Crystal record: C7Br5N (Pc)

C7Br5N was built from C7H5N (Pc) by replacing H by F, then replacing F by Br.

How was it computed?
The geometry is from HSE06+D3 (VASP, 520 eV cutoff) under symmetry constraints. Values from r2SCAN+D3(BJ) (our DFT code) follow a separate relaxation.

Computing times, on virtual CPUs of a shared AMD EPYC server
Method | k-points | One run
HSE06+D3 (VASP) | 4×2×1 | not given
r2SCAN+D3(BJ) (our DFT code) | 5×3×1 | 92 s on 1 CPU
r2SCAN+rVV10 (our DFT code) | 5×3×1 | 36 s on 1 CPU
HSEsol (our DFT code) | 4×2×1 | 3 min on 2 CPUs
One run is the wall time to compute the 26-atom cell from scratch, at fixed geometry with those k-points, plus any analysis of its bands, orbitals and charges, which differs between methods. Semilocal runs correct the energies, forces and stresses of HSE06+D3 (VASP) and HSEsol (our DFT code) for a coarse k-mesh, and a single run's time leaves them out.

An atom moved by 1.6 Å as the cell relaxed, so its bonds may not be those that it was built with. The formation energy's elemental references include the Br2 molecule and diamond-cubic C. HSE06+D3 (VASP): In tests on layered crystals, this functional mostly had a layer's own lattice within 1%, but put the layers 2 to 3% too far apart. The HSE06+D3 k-mesh is coarse, which can put its gap about 0.05 eV off.

Where are the atoms?
Monoclinic, Pc (No. 7), with a = 4.185 Å, b = 8.312 Å, c = 17.374 Å, β = 103.2°
Br 2a (0.341, 0.477, 0.0337), 2a (0.088, 0.132, 0.7799), 2a (0.770, 0.138, 0.1441), 2a (0.750, 0.050, 0.9557), 2a (0.694, 0.358, 0.3393)
C 2a (0.180, 0.666, 0.0701), 2a (0.204, 0.686, 0.1515), 2a (0.074, 0.169, 0.6735), 2a (0.936, 0.056, 0.6165), 2a (0.931, 0.093, 0.5379), 2a (0.355, 0.572, 0.2084), 2a (0.491, 0.483, 0.2603)
N 2a (0.048, 0.228, 0.5162)

What does the calculation predict?
Method | Band gap (eV) | Formation energy (eV/atom) | Volume per atom (Å³)
HSE06+D3 | 3.88 | n/a | 22.63
r2SCAN+D3(BJ) | 3.04 | 0.225 | 20.66

In HSE06+D3 the valence edge is mainly C p and Br p; the conduction edge is mainly C p. The machine-learned potential SevenNet-l3i5+D3(BJ) has no result, as it relaxes the crystal to another structure.

What is known of its stability?
At 0 K, rVV10 in our DFT code finds no imaginary vibration at the zone centre. In r2SCAN+D3(BJ) it is unstable against its elements.